Trigonal V3CN2 from first principles

V3CN2 was derived from Nb3CN2 (P-3m1; itself made from NbN by substitution) by replacing Nb by V.

Method
The geometry is from PBE (GPAW, 850 eV cutoff) under symmetry constraints. Values from the machine-learned potential PET-OMat-S follow a separate relaxation.

Computing times, on virtual CPUs of a shared server
Method | k-points | One run
PBE (GPAW) | 13×13×5 | 3 min on 2 CPUs
PET-OMat-S | n/a | under 1 s on 1 CPU
One run is the wall time to compute the 6-atom cell from scratch, at fixed geometry with those k-points, plus any analysis of its bands, orbitals and charges, which differs between methods.

The density of states is a broadened average over interpolated bands, and can be 20% or more from the value at the Fermi level itself. The formation energy's elemental references include diamond-cubic C.

Structure
{"space_group": "P-3m1 (No. 164)", "abc_angstrom": [2.923, 2.923, 7.216], "angles": [90, 90, 120], "sites": [["C", "1b", 0, 0, 0.5], ["N", "2d", 0.3333, 0.6667, 0.1651], ["V", "1a", 0, 0, 0], ["V", "2d", 0.6667, 0.3333, 0.3393]]}

Properties
Property | Method and value
Formation energy (eV/atom) | PBE gives −0.780, PET-OMat-S gives −0.844
Volume per atom (Å³) | PBE gives 8.90, PET-OMat-S gives 8.88
Bulk modulus (GPa) | PET-OMat-S gives 287
Density of states at E_F (states/eV per atom) | PBE gives 0.73

It has no band gap in PBE, and the states at the Fermi level are mainly V d.

Stability
At 0 K, PET-OMat-S finds it unstable, with imaginary vibration in a supercell of 24 atoms (down to 148i cm⁻¹).